Relaxed structures: Mg2ZnO3

In Mg2ZnO3, every Zn atom was replaced by Cd or Hg. Each began in the structure of Mg2ZnO3, and the atoms and the lattice relaxed within its symmetry.

Mg2ZnO3 (P42/mmc), relaxed in r2SCAN (VASP):
{"group": "P4_2/mmc", "cell": {"a": 5.569, "c": 5.591}, "sites": [["Mg", "4k", 0.2519, 0.5, 0.5], ["O", "2f", 0.5, 0.5, 0.25], ["O", "4j", 0, 0.2522, 0.5], ["Zn", "2e", 0, 0, 0.25]]}

Mg2ZnO3 (P42/mmc), relaxed in PBEsol (VASP):
{"group": "P4_2/mmc", "cell": {"a": 5.583, "c": 5.597}, "sites": [["Mg", "4k", 0.2519, 0.5, 0.5], ["O", "2f", 0.5, 0.5, 0.25], ["O", "4j", 0, 0.2515, 0.5], ["Zn", "2e", 0, 0, 0.25]]}

Mg2ZnO3 (P42/mmc), relaxed in r2SCANh (VASP):
{"group": "P4_2/mmc", "cell": {"a": 5.556, "c": 5.581}, "sites": [["Mg", "4k", 0.2518, 0.5, 0.5], ["O", "2f", 0.5, 0.5, 0.25], ["O", "4j", 0, 0.2521, 0.5], ["Zn", "2e", 0, 0, 0.25]]}

Mg2ZnO3 (P42/mmc), relaxed in HSE06 (VASP):
{"group": "P4_2/mmc", "cell": {"a": 5.582, "c": 5.603}, "sites": [["Mg", "4k", 0.2519, 0.5, 0.5], ["O", "2f", 0.5, 0.5, 0.25], ["O", "4j", 0, 0.2525, 0.5], ["Zn", "2e", 0, 0, 0.25]]}

Mg2CdO3 (P42/mmc), relaxed in r2SCAN (VASP):
{"group": "P4_2/mmc", "cell": {"a": 5.751, "c": 5.933}, "sites": [["Cd", "2e", 0, 0, 0.25], ["Mg", "4k", 0.2567, 0.5, 0.5], ["O", "2f", 0.5, 0.5, 0.25], ["O", "4j", 0, 0.2741, 0.5]]}

Mg2CdO3 (P42/mmc), relaxed in PBEsol (VASP):
{"group": "P4_2/mmc", "cell": {"a": 5.761, "c": 5.922}, "sites": [["Cd", "2e", 0, 0, 0.25], ["Mg", "4k", 0.2569, 0.5, 0.5], ["O", "2f", 0.5, 0.5, 0.25], ["O", "4j", 0, 0.2734, 0.5]]}

Mg2CdO3 (P42/mmc), relaxed in r2SCANh (VASP):
{"group": "P4_2/mmc", "cell": {"a": 5.737, "c": 5.923}, "sites": [["Cd", "2e", 0, 0, 0.25], ["Mg", "4k", 0.2566, 0.5, 0.5], ["O", "2f", 0.5, 0.5, 0.25], ["O", "4j", 0, 0.2737, 0.5]]}

Mg2CdO3 (P42/mmc), relaxed in HSE06 (VASP):
{"group": "P4_2/mmc", "cell": {"a": 5.752, "c": 5.941}, "sites": [["Cd", "2e", 0, 0, 0.25], ["Mg", "4k", 0.2563, 0.5, 0.5], ["O", "2f", 0.5, 0.5, 0.25], ["O", "4j", 0, 0.2729, 0.5]]}

Mg2HgO3 (P42/mmc), unstable to distortion according to a learned potential, relaxed in PBEsol (VASP):
{"group": "P4_2/mmc", "cell": {"a": 5.807, "c": 6.024}, "sites": [["Hg", "2e", 0, 0, 0.25], ["Mg", "4k", 0.2601, 0.5, 0.5], ["O", "2f", 0.5, 0.5, 0.25], ["O", "4j", 0, 0.2807, 0.5]]}

Mg2HgO3 (P42/mmc), unstable to distortion according to a learned potential, relaxed in r2SCANh (VASP):
{"group": "P4_2/mmc", "cell": {"a": 5.776, "c": 6.033}, "sites": [["Hg", "2e", 0, 0, 0.25], ["Mg", "4k", 0.2594, 0.5, 0.5], ["O", "2f", 0.5, 0.5, 0.25], ["O", "4j", 0, 0.2801, 0.5]]}

Mg2HgO3 (P42/mmc), unstable to distortion according to a learned potential, relaxed in HSE06 (VASP):
{"group": "P4_2/mmc", "cell": {"a": 5.789, "c": 6.044}, "sites": [["Hg", "2e", 0, 0, 0.25], ["Mg", "4k", 0.259, 0.5, 0.5], ["O", "2f", 0.5, 0.5, 0.25], ["O", "4j", 0, 0.2789, 0.5]]}

Mg2CdO3 (P42/mmc), held on the lattice of Mg2ZnO3, relaxed in r2SCAN (VASP):
{"group": "P4_2/mmc", "cell": {"a": 5.569, "c": 5.591}, "sites": [["Cd", "2e", 0, 0, 0.25], ["Mg", "4k", 0.2582, 0.5, 0.5], ["O", "2f", 0.5, 0.5, 0.25], ["O", "4j", 0, 0.279, 0.5]]}

Mg2CdO3 (P42/mmc), held on the lattice of Mg2ZnO3, relaxed in PBEsol (VASP):
{"group": "P4_2/mmc", "cell": {"a": 5.583, "c": 5.597}, "sites": [["Cd", "2e", 0, 0, 0.25], ["Mg", "4k", 0.2583, 0.5, 0.5], ["O", "2f", 0.5, 0.5, 0.25], ["O", "4j", 0, 0.2782, 0.5]]}

Mg2CdO3 (P42/mmc), held on the lattice of Mg2ZnO3, relaxed in r2SCANh (VASP):
{"group": "P4_2/mmc", "cell": {"a": 5.556, "c": 5.581}, "sites": [["Cd", "2e", 0, 0, 0.25], ["Mg", "4k", 0.258, 0.5, 0.5], ["O", "2f", 0.5, 0.5, 0.25], ["O", "4j", 0, 0.2786, 0.5]]}

Mg2CdO3 (P42/mmc), held on the lattice of Mg2ZnO3, relaxed in HSE06 (VASP):
{"group": "P4_2/mmc", "cell": {"a": 5.582, "c": 5.603}, "sites": [["Cd", "2e", 0, 0, 0.25], ["Mg", "4k", 0.2577, 0.5, 0.5], ["O", "2f", 0.5, 0.5, 0.25], ["O", "4j", 0, 0.2778, 0.5]]}
